Relaxed structures: Sc3Ir2Ni

Films of Sc3Ir2Ni with (101) faces were cut to different thicknesses. Each has the bulk's composition, and bare surfaces. Indices refer to the conventional cell of the ordered crystal (P4/mmm). On the cubic axes of the simpler crystal in which Ni and Ir aren't told apart, (101) is of the type {310}. The in-plane lattice was held at the bulk's, and all atoms relaxed.

Sc3Ir2Ni (P4/mmm), relaxed in r2SCAN (VASP):
{"group": "P4/mmm", "cell": {"a": 3.178, "c": 9.723}, "sites": [["Ir", "2h", 0.5, 0.5, 0.1706], ["Ni", "1d", 0.5, 0.5, 0.5], ["Sc", "1a", 0, 0, 0], ["Sc", "2g", 0, 0, 0.3373]]}

Sc3Ir2Ni (P4/mmm), relaxed in PBEsol (VASP):
{"group": "P4/mmm", "cell": {"a": 3.148, "c": 9.659}, "sites": [["Ir", "2h", 0.5, 0.5, 0.1705], ["Ni", "1d", 0.5, 0.5, 0.5], ["Sc", "1a", 0, 0, 0], ["Sc", "2g", 0, 0, 0.3376]]}

Sc3Ir2Ni (P4/mmm), relaxed in vdW-DF-cx (SIESTA):
{"group": "P4/mmm", "cell": {"a": 3.153, "c": 9.643}, "sites": [["Ir", "2h", 0.5, 0.5, 0.1705], ["Ni", "1d", 0.5, 0.5, 0.5], ["Sc", "1a", 0, 0, 0], ["Sc", "2g", 0, 0, 0.3379]]}

The (101) surface of Sc3Ir2Ni (P4/mmm), 6.0 Å film, relaxed in r2SCAN (VASP):
12
Lattice="10.2294 0 0 0 3.1777 0 0 0 18.0145" pbc="T T F"
Ir 0.635 1.589 6.353
Sc 5.786 0 6.948
Sc 9.088 0 7.44
Sc 2.098 0 7.837
Ni 4.422 1.589 8.171
Ir 7.15 1.589 8.652
Ir 0.132 1.589 9.363
Ni 2.859 1.589 9.843
Sc 5.184 0 10.178
Sc 8.423 0 10.574
Sc 1.495 0 11.067
Ir 6.647 1.589 11.661

The (101) surface of Sc3Ir2Ni (P4/mmm), 6.0 Å film, relaxed in PBEsol (VASP):
12
Lattice="10.1588 0 0 0 3.1484 0 0 0 18.0145" pbc="T T F"
Ir 0.636 1.574 6.382
Sc 5.767 0 6.95
Sc 9.021 0 7.445
Sc 2.087 0 7.856
Ni 4.401 1.574 8.167
Ir 7.101 1.574 8.665
Ir 0.13 1.574 9.35
Ni 2.83 1.574 9.847
Sc 5.145 0 10.159
Sc 8.369 0 10.569
Sc 1.464 0 11.065
Ir 6.596 1.574 11.633

The (101) surface of Sc3Ir2Ni (P4/mmm), 6.0 Å film, relaxed in vdW-DF-cx (SIESTA):
12
Lattice="10.1418 0 0 0 3.154 0 0 0 18.0145" pbc="T T F"
Ir 0.651 1.577 6.386
Sc 5.755 0 6.929
Sc 9.016 0 7.444
Sc 2.086 0 7.883
Ni 4.386 1.577 8.143
Ir 7.098 1.577 8.654
Ir 0.121 1.577 9.361
Ni 2.833 1.577 9.871
Sc 5.133 0 10.132
Sc 8.345 0 10.57
Sc 1.464 0 11.086
Ir 6.569 1.577 11.628

The (101) surface of Sc3Ir2Ni (P4/mmm), 9.0 Å film, relaxed in r2SCAN (VASP):
18
Lattice="10.2294 0 0 0 3.1777 0 0 0 21.0079" pbc="T T F"
Ir 0.924 1.589 6.611
Sc 5.833 0 6.711
Sc 9.205 0 7.348
Ni 4.266 1.589 7.876
Sc 2.152 0 8.291
Ir 7.133 1.589 8.445
Ir 0.014 1.589 9.384
Sc 5.158 0 9.717
Sc 8.264 0 10.504
Ni 3.149 1.589 10.504
Sc 1.141 0 11.291
Ir 6.285 1.589 11.624
Ir 9.395 1.589 12.563
Sc 4.147 0 12.717
Ni 2.033 1.589 13.132
Sc 7.324 0 13.66
Sc 0.466 0 14.297
Ir 5.375 1.589 14.397

The (101) surface of Sc3Ir2Ni (P4/mmm), 9.0 Å film, relaxed in PBEsol (VASP):
18
Lattice="10.1588 0 0 0 3.1484 0 0 0 21.0079" pbc="T T F"
Sc 5.807 0 6.73
Ir 0.939 1.574 6.657
Sc 9.148 0 7.365
Ni 4.243 1.574 7.885
Sc 2.14 0 8.329
Ir 7.088 1.574 8.464
Ir 0.008 1.574 9.394
Sc 5.127 0 9.716
Sc 8.207 0 10.504
Ni 3.128 1.574 10.504
Sc 1.129 0 11.292
Ir 6.247 1.574 11.614
Ir 9.327 1.574 12.544
Sc 4.115 0 12.679
Ni 2.013 1.574 13.123
Sc 7.266 0 13.642
Sc 0.449 0 14.278
Ir 5.317 1.574 14.351

The (101) surface of Sc3Ir2Ni (P4/mmm), 9.0 Å film, relaxed in vdW-DF-cx (SIESTA):
18
Lattice="10.1418 0 0 0 3.154 0 0 0 21.0079" pbc="T T F"
Sc 5.809 0 6.708
Ir 0.985 1.577 6.665
Sc 9.164 0 7.365
Ni 4.225 1.577 7.85
Sc 2.141 0 8.366
Ir 7.094 1.577 8.456
Ir 0.02 1.577 9.416
Sc 5.119 0 9.68
Sc 8.193 0 10.504
Ni 3.123 1.577 10.504
Sc 1.126 0 11.328
Ir 6.225 1.577 11.592
Sc 4.104 0 12.642
Ir 9.293 1.577 12.552
Ni 2.02 1.577 13.158
Sc 7.223 0 13.643
Sc 0.436 0 14.3
Ir 5.26 1.577 14.343

The (101) surface of Sc3Ir2Ni (P4/mmm), 12.0 Å film, relaxed in r2SCAN (VASP):
24
Lattice="10.2294 0 0 0 3.1777 0 0 0 24.0014" pbc="T T F"
Sc 5.88 0 6.628
Ir 1.014 1.589 6.694
Sc 9.271 0 7.357
Ni 4.25 1.589 7.752
Sc 2.171 0 8.397
Ir 7.143 1.589 8.374
Ir 0.06 1.589 9.457
Sc 5.155 0 9.604
Sc 8.257 0 10.436
Ni 3.149 1.589 10.522
Sc 1.155 0 11.433
Ir 6.226 1.589 11.564
Ir 9.32 1.589 12.438
Sc 4.161 0 12.568
Ni 2.167 1.589 13.48
Sc 7.288 0 13.565
Sc 0.162 0 14.397
Ir 5.257 1.589 14.545
Sc 3.146 0 15.605
Ir 8.402 1.589 15.628
Ni 1.066 1.589 16.25
Sc 6.275 0 16.645
Ir 4.303 1.589 17.307
Sc 9.665 0 17.373

The (101) surface of Sc3Ir2Ni (P4/mmm), 12.0 Å film, relaxed in PBEsol (VASP):
24
Lattice="10.1588 0 0 0 3.1484 0 0 0 24.0014" pbc="T T F"
Sc 5.84 0 6.668
Ir 1.013 1.574 6.747
Sc 9.204 0 7.384
Ni 4.217 1.574 7.785
Sc 2.15 0 8.441
Ir 7.087 1.574 8.407
Ir 0.048 1.574 9.477
Sc 5.116 0 9.625
Sc 8.196 0 10.446
Ni 3.126 1.574 10.538
Sc 1.144 0 11.439
Ir 6.185 1.574 11.571
Ir 9.253 1.574 12.431
Sc 4.136 0 12.562
Ni 2.154 1.574 13.463
Sc 7.243 0 13.555
Sc 0.164 0 14.377
Ir 5.232 1.574 14.524
Sc 3.13 0 15.561
Ir 8.352 1.574 15.594
Ni 1.063 1.574 16.217
Sc 6.235 0 16.617
Sc 9.598 0 17.333
Ir 4.266 1.574 17.255

The (101) surface of Sc3Ir2Ni (P4/mmm), 12.0 Å film, relaxed in vdW-DF-cx (SIESTA):
24
Lattice="10.1418 0 0 0 3.154 0 0 0 24.0014" pbc="T T F"
Sc 5.826 0 6.662
Ir 1.044 1.577 6.737
Sc 9.206 0 7.377
Ni 4.196 1.577 7.778
Ir 7.091 1.577 8.41
Sc 2.148 0 8.453
Ir 0.056 1.577 9.483
Sc 5.109 0 9.611
Sc 8.187 0 10.447
Ni 3.124 1.577 10.539
Sc 1.148 0 11.451
Ir 6.174 1.577 11.561
Ir 9.238 1.577 12.44
Sc 4.123 0 12.55
Ni 2.147 1.577 13.462
Sc 7.226 0 13.554
Sc 0.162 0 14.391
Ir 5.215 1.577 14.519
Sc 3.123 0 15.549
Ir 8.322 1.577 15.592
Ni 1.075 1.577 16.224
Sc 6.206 0 16.624
Sc 9.586 0 17.34
Ir 4.226 1.577 17.264
